Relaxed structures: ZrSnTe4

One point defect at a time was put into ZrSnTe4: Te-on-Sn antisite; Sn-on-Te antisite (next to 2 Sn and 1 Zr); Sn interstitial. The perfect cell has 24 atoms. Its lattice was held, and the atoms relaxed.

ZrSnTe4 (P2/m), relaxed in PBE+D3(BJ) (VASP):
{"group": "P2/m", "cell": {"a": 6.366, "b": 3.913, "c": 7.349, "beta": 90.8}, "sites": [["Sn", "1a", 0, 0, 0], ["Te", "2m", 0.2769, 0, 0.3416], ["Te", "2n", 0.2754, 0.5, 0.8181], ["Zr", "1f", 0, 0.5, 0.5]]}

A neutral Te-on-Sn antisite in ZrSnTe4 (P2/m), 24-atom cell, relaxed in PBE+D3(BJ) (VASP):
{"group": "C2/m", "cell": {"a": 12.733, "b": 15.65, "c": 9.656, "beta": 130.44}, "sites": [["Sn", "2b", 0, 0.5, 0], ["Sn", "4g", 0, 0.2505, 0], ["Te", "2a", 0, 0, 0], ["Te", "4i", 0.0321, 0.5, 0.3424], ["Te", "4i", 0.0323, 0, 0.3381], ["Te", "8j", 0.0318, 0.2494, 0.342], ["Te", "8j", 0.2301, 0.3759, 0.1815], ["Te", "8j", 0.2311, 0.1256, 0.186], ["Zr", "8j", 0.247, 0.3738, 0.4942]]}

A neutral Sn-on-Te antisite (next to 2 Sn and 1 Zr) in ZrSnTe4 (P2/m), 24-atom cell, relaxed in PBE+D3(BJ) (VASP):
24
Lattice="-7.288 0 -6.3345 7.4107 0 -6.3978 -0.0613 -7.8251 6.3662" pbc="T T T"
Sn 0.157 -0.04 -12.612
Te -2.643 -0.037 -8.193
Te 1.42 -1.968 -8.146
Zr 3.666 -1.897 -6.363
Zr -3.683 -2.015 -6.331
Sn 0.096 -3.873 -6.246
Te -4.935 -4.001 -4.708
Te 6.07 -2.092 -4.721
Te -1.279 -1.82 -4.689
Te 2.548 -3.929 -4.565
Te -1.072 -5.869 -4.268
Sn 2.07 -5.869 -2.18
Te -2.705 -3.875 -1.827
Te 1.359 -1.945 -1.779
Te 4.826 -7.767 -1.697
Te 4.826 -3.971 -1.697
Te -6.062 -5.869 -1.625
Sn -0.19 -7.706 -0.176
Sn -0.19 -4.032 -0.176
Zr -3.613 -5.869 -0.031
Zr 4.062 -5.869 0.33
Te 2.353 -7.737 1.626
Te -4.863 -7.809 1.833
Te -1.484 -5.869 1.845

A neutral Sn interstitial in ZrSnTe4 (P2/m), 24-atom cell, relaxed in PBE+D3(BJ) (VASP):
{"group": "C2/m", "cell": {"a": 12.733, "b": 15.65, "c": 9.656, "beta": 130.44}, "sites": [["Sn", "2b", 0, 0.5, 0], ["Sn", "4e", 0.25, 0.25, 0], ["Sn", "4i", 0.2337, 0, 0.0119], ["Te", "4i", 0.206, 0, 0.6491], ["Te", "4i", 0.2192, 0.5, 0.6469], ["Te", "8j", 0.0158, 0.1272, 0.8131], ["Te", "8j", 0.0164, 0.3662, 0.8064], ["Te", "8j", 0.2181, 0.2537, 0.661], ["Zr", "4h", 0, 0.1319, 0.5], ["Zr", "4h", 0, 0.3779, 0.5]]}
